Crystal record: CdHgMg2SSe3 (Cm)

This crystal was derived from Cd2Zn2SSe3 (P3m1; itself made from CdSe by substitution) by replacing Zn by Mg, then replacing 50% of the Cd by Hg in an ordered pattern.

The geometry is from HSE06 (VASP, 450 eV cutoff) under symmetry constraints. Values from r2SCAN (VASP) follow a separate relaxation.

Computing times, on virtual CPUs of a shared Intel Xeon server
Method | k-points | One run
HSE06 (VASP) | 3×3×3 | 12 min on 16 CPUs
r2SCAN (VASP) | 6×6×6 | 4.1 min on 16 CPUs
rSCAN (VASP) | 6×6×6 | 10 min on 8 CPUs
TASK (VASP) | 6×6×6 | 9.2 min on 8 CPUs
One run is the wall time to compute the 16-atom cell from scratch, at fixed geometry with those k-points, plus any analysis of its bands, orbitals and charges, which differs between methods. Semilocal runs correct the energies, forces and stresses of HSE06 (VASP) for a coarse k-mesh, and a single run's time leaves them out.

Spin-orbit coupling is left out of the properties listed below, though the crystal holds Hg. The formation energy's elemental references include the S8 molecule. The HSE06 k-mesh is coarse, which can put its gap about 0.1 eV off.

The crystal is monoclinic (Cm). Its primitive cell in POSCAR format:
CdHgMg2SSe3
1.0
-2.1246 3.6799 0
-6.3696 -3.6775 0.0007
4.2459 -0.0019 13.7595
S Mg Se Hg Cd
2 4 6 2 2
Direct
0.4649 0.4632 0.9299
0.9651 0.966 0.9302
0.2528 0.9187 0.5056
0.7526 0.42 0.5053
0.3758 0.3761 0.7516
0.876 0.8754 0.752
0.2241 0.224 0.4482
0.7233 0.7236 0.4466
0.0916 0.7578 0.1832
0.591 0.2593 0.1819
0.3464 0.0127 0.6928
0.8462 0.5127 0.6923
0.1271 0.1284 0.2542
0.9944 0.6608 0.9887
0.6266 0.6272 0.2532
0.494 0.1593 0.9879

At 0 K, the machine-learned potential PET-OMAD-S finds no imaginary vibration in a supercell of 32 atoms.

Band gap (eV): HSE06 gives 1.57, r2SCAN gives 1.06
Formation energy (eV/atom): HSE06 gives −0.968, r2SCAN gives −0.988
Volume per atom (Å³): HSE06 gives 26.88, r2SCAN gives 26.83

In HSE06 the gap is direct in this ordered cell; the valence edge is mainly Se p. PBEsol in the program VASP disagrees on the band gap, giving 0.60 eV. The hybrid DD-PBE0 in the program VASP has no result, as it needs a permittivity, and no sound one was reached.